Relaxed structures: In2Ga3Al2N7

The amount of Si in In2Ga3Al2N7 was varied, by putting it in place of one Ga atom (site 3 of 3) in cells of 42 and 28 atoms. In each cell the atoms and the lattice relaxed.

In2Ga3Al2N7 (Cm), relaxed in HSE06:
{"group": "Cm", "cell": {"a": 10.798, "b": 3.243, "c": 9.738, "beta": 95.55}, "sites": [["Al", "2a", 0.361, 0.5, 0.4435], ["Al", "2a", 0.4346, 0, 0.7078], ["Ga", "2a", 0.0643, 0.5, 0.2912], ["Ga", "2a", 0.1451, 0, 0.5596], ["Ga", "2a", 0.4958, 0.5, 0.9974], ["In", "2a", 0.2147, 0.5, 0.8456], ["In", "2a", 0.283, 0, 0.1589], ["N", "2a", 0.0233, 0.5, 0.8876], ["N", "2a", 0.0882, 0, 0.1819], ["N", "2a", 0.1841, 0.5, 0.4565], ["N", "2a", 0.2626, 0, 0.7222], ["N", "2a", 0.3254, 0.5, 0.0352], ["N", "2a", 0.3967, 0, 0.3516], ["N", "2a", 0.471, 0.5, 0.611]]}

Si substituting for Ga (site 3 of 3) in In2Ga3Al2N7 (Cm), 11.1% Si, relaxed in r2SCAN:
42
Lattice="5.3911 -4.8551 0.0156 -5.3911 -4.8551 -0.0156 0.9523 0 -9.7198" pbc="T T T"
Ga 0.983 -6.478 -9.698
Ga -4.405 -4.855 -9.707
Ga 0.983 -3.232 -9.698
N 0.583 -8.095 -8.615
N 0.626 -4.855 -8.608
N 0.583 -1.615 -8.615
In 3.861 -6.484 -8.197
In -1.51 -4.855 -8.226
In 3.861 -3.226 -8.197
N -2.193 -6.458 -6.984
N -2.193 -3.252 -6.984
Al 1.332 -8.083 -6.874
Al 1.384 -4.855 -6.86
N 3.313 -4.855 -6.856
Al 1.332 -1.627 -6.874
N 0.889 -6.467 -5.938
N -4.681 -4.855 -5.907
N 0.889 -3.243 -5.938
Ga -1.028 -6.474 -5.458
Ga -1.028 -3.236 -5.458
Si 4.343 -4.855 -5.44
N 3.9 -6.335 -4.518
N -1.551 -4.855 -4.452
N 3.9 -3.375 -4.518
Al 1.932 -6.449 -4.323
Al -3.47 -4.855 -4.317
Al 1.932 -3.261 -4.323
N 1.49 -8.075 -3.452
N 1.49 -1.635 -3.452
N 1.458 -4.855 -3.431
Ga -0.377 -8.106 -2.843
Ga -0.406 -4.855 -2.837
Ga -0.377 -1.604 -2.843
N -0.758 -6.488 -1.803
N 4.644 -4.855 -1.772
N -0.758 -3.222 -1.803
In -2.891 -6.48 -1.543
In 2.502 -4.855 -1.531
In -2.891 -3.23 -1.543
N 1.904 -6.467 -0.317
N -3.483 -4.855 -0.347
N 1.904 -3.243 -0.317

Si substituting for Ga (site 3 of 3) in In2Ga3Al2N7 (Cm), 11.1% Si, relaxed in PBEsol:
42
Lattice="5.3911 -4.8582 0.0187 -5.3911 -4.8582 -0.0187 0.9466 0 -9.7027" pbc="T T T"
Ga 0.973 -6.483 -9.682
Ga -4.415 -4.858 -9.695
Ga 0.973 -3.233 -9.682
N 0.573 -8.1 -8.606
N 0.615 -4.858 -8.6
N 0.573 -1.616 -8.606
In 3.856 -6.488 -8.18
In -1.515 -4.858 -8.213
In 3.856 -3.228 -8.18
N -2.193 -6.462 -6.975
N -2.193 -3.254 -6.975
Al 1.326 -8.089 -6.863
Al 1.377 -4.858 -6.851
Al 1.326 -1.627 -6.863
N 3.308 -4.858 -6.846
N 0.884 -6.471 -5.928
N -4.682 -4.858 -5.901
N 0.884 -3.245 -5.928
Ga -1.028 -6.478 -5.448
Si 4.344 -4.858 -5.427
Ga -1.028 -3.238 -5.448
N 3.901 -6.342 -4.506
N 3.901 -3.375 -4.506
N -1.549 -4.858 -4.444
Al 1.934 -6.454 -4.314
Al -3.469 -4.858 -4.312
Al 1.934 -3.263 -4.314
N 1.489 -8.08 -3.44
N 1.458 -4.858 -3.418
N 1.489 -1.636 -3.44
Ga -0.379 -8.111 -2.837
Ga -0.408 -4.858 -2.829
Ga -0.379 -1.606 -2.837
N -0.763 -6.493 -1.799
N 4.639 -4.858 -1.766
N -0.763 -3.224 -1.799
In -2.891 -6.484 -1.54
In 2.502 -4.858 -1.525
In -2.891 -3.232 -1.54
N 1.904 -6.471 -0.315
N -3.484 -4.858 -0.348
N 1.904 -3.246 -0.315

Si substituting for Ga (site 3 of 3) in In2Ga3Al2N7 (Cm), 16.7% Si, relaxed in r2SCAN:
28
Lattice="-5.3819 1.619 -0.0173 -0.0042 6.4622 -0.0038 0.9513 -3.226 -9.7301" pbc="T T T"
Ga -4.39 -1.607 -9.708
Ga -4.416 1.625 -9.738
N 0.621 -1.606 -8.602
N 0.578 1.617 -8.63
In -1.515 -1.608 -8.208
In -1.538 1.606 -8.246
N -2.196 3.212 -6.993
Al -4.035 0.001 -6.874
N -2.115 0.02 -6.851
Al -4.062 3.246 -6.908
N -4.503 4.854 -5.96
N -4.678 1.621 -5.92
Si -1.058 0.007 -5.459
Ga -1.024 3.234 -5.482
N -1.494 1.493 -4.542
N -1.493 4.981 -4.545
Al -3.449 4.872 -4.35
Al -3.463 1.603 -4.337
N -3.868 3.236 -3.493
N -3.918 6.469 -3.464
Ga -0.365 1.603 -2.854
Ga -0.387 4.868 -2.843
N -0.737 0.01 -1.782
N -0.753 3.229 -1.839
In -2.883 3.226 -1.547
In -2.883 6.47 -1.545
N -3.497 4.845 -0.356
N -3.469 1.62 -0.321

Si substituting for Ga (site 3 of 3) in In2Ga3Al2N7 (Cm), 16.7% Si, relaxed in PBEsol:
28
Lattice="-5.3821 1.6194 -0.0192 -0.0039 6.4647 -0.0036 0.9475 -3.2275 -9.7128" pbc="T T T"
Ga -4.4 -1.607 -9.694
Ga -4.423 1.624 -9.725
N 0.609 -1.605 -8.593
N 0.57 1.615 -8.621
In -1.52 -1.611 -8.193
In -1.54 1.608 -8.231
N -2.196 3.213 -6.981
Al -4.039 0.003 -6.867
Al -4.066 3.245 -6.898
N -2.116 0.019 -6.846
N -4.506 4.856 -5.952
N -4.678 1.622 -5.913
Ga -1.023 3.235 -5.47
Si -1.055 0.006 -5.45
N -1.492 1.496 -4.532
N -1.49 4.98 -4.535
Al -3.459 1.603 -4.332
Al -3.446 4.874 -4.343
N -3.868 3.237 -3.484
N -3.917 6.472 -3.453
Ga -0.366 1.603 -2.848
Ga -0.388 4.871 -2.836
N -0.743 0.01 -1.778
N -0.757 3.23 -1.836
In -2.884 3.226 -1.546
In -2.883 6.472 -1.54
N -3.496 4.845 -0.355
N -3.471 1.622 -0.32

Si substituting for Ga (site 3 of 3) in In2Ga3Al2N7 (Cm), 16.7% Si, relaxed in HSE06:
28
Lattice="-5.3758 1.6153 -0.021 0 6.4611 -0.0002 0.9399 -3.2303 -9.7083" pbc="T T T"
Ga -4.396 -1.614 -9.69
Ga -4.42 1.616 -9.716
N 0.604 -1.61 -8.58
N 0.564 1.613 -8.607
In -1.525 -1.61 -8.193
In -1.544 1.602 -8.226
N -2.194 3.209 -6.983
Al -4.038 -0.005 -6.86
Al -4.06 3.239 -6.894
N -2.117 0.016 -6.84
N -4.679 1.615 -5.908
N -4.502 4.847 -5.945
Ga -1.027 3.229 -5.47
Si -1.062 0.003 -5.448
N -1.493 1.489 -4.533
N -1.488 4.975 -4.534
Al -3.461 1.596 -4.331
Al -3.443 4.865 -4.34
N -3.86 3.229 -3.482
N -3.909 6.463 -3.452
Ga -0.364 1.599 -2.846
Ga -0.385 4.866 -2.835
N -0.745 0.008 -1.779
N -0.758 3.226 -1.836
In -2.88 3.224 -1.541
In -2.878 6.465 -1.537
N -3.487 4.841 -0.355
N -3.462 1.617 -0.326
